Relaxed structures: RbBi2

In RbBi2, one Bi atom in 16 was replaced by In or Pb. All runs used one cell of 24 atoms, in which the atoms and the lattice relaxed.

In substituting for Bi in RbBi2 (Fd-3m), 1 in 16, relaxed in r2SCAN (VASP) (doubtful: the k-mesh, or the interpolation on it, may be too coarse):
{"group": "R-3m", "cell": {"a": 13.644, "c": 16.479}, "sites": [["Bi", "9d", 0, 0.5, 0.5], ["Bi", "18f", 0, 0.2492, 0], ["Bi", "18h", 0.0846, 0.1692, 0.6651], ["In", "3b", 0, 0, 0.5], ["Rb", "6c", 0, 0, 0.1268], ["Rb", "18h", 0.0019, 0.5009, 0.8762]]}

In substituting for Bi in RbBi2 (Fd-3m), 1 in 16, relaxed in PBEsol (VASP) (doubtful: the k-mesh, or the interpolation on it, may be too coarse):
{"group": "R-3m", "cell": {"a": 13.472, "c": 16.3}, "sites": [["Bi", "9d", 0, 0.5, 0.5], ["Bi", "18f", 0, 0.2492, 0], ["Bi", "18h", 0.0843, 0.1686, 0.6646], ["In", "3b", 0, 0, 0.5], ["Rb", "6c", 0, 0, 0.1271], ["Rb", "18h", 0.0017, 0.5009, 0.8761]]}

Pb substituting for Bi in RbBi2 (Fd-3m), 1 in 16, relaxed in r2SCAN (VASP) (doubtful: the k-mesh, or the interpolation on it, may be too coarse):
{"group": "R-3m", "cell": {"a": 13.621, "c": 16.595}, "sites": [["Bi", "9d", 0, 0.5, 0.5], ["Bi", "18f", 0, 0.2494, 0], ["Bi", "18h", 0.0834, 0.1668, 0.6659], ["Pb", "3b", 0, 0, 0.5], ["Rb", "6c", 0, 0, 0.1257], ["Rb", "18h", 0.0022, 0.5011, 0.8757]]}

Pb substituting for Bi in RbBi2 (Fd-3m), 1 in 16, relaxed in PBEsol (VASP) (doubtful: the k-mesh, or the interpolation on it, may be too coarse):
{"group": "R-3m", "cell": {"a": 13.456, "c": 16.413}, "sites": [["Bi", "9d", 0, 0.5, 0.5], ["Bi", "18f", 0, 0.2495, 0], ["Bi", "18h", 0.0834, 0.1667, 0.6661], ["Pb", "3b", 0, 0, 0.5], ["Rb", "6c", 0, 0, 0.1256], ["Rb", "18h", 0.0019, 0.501, 0.8756]]}
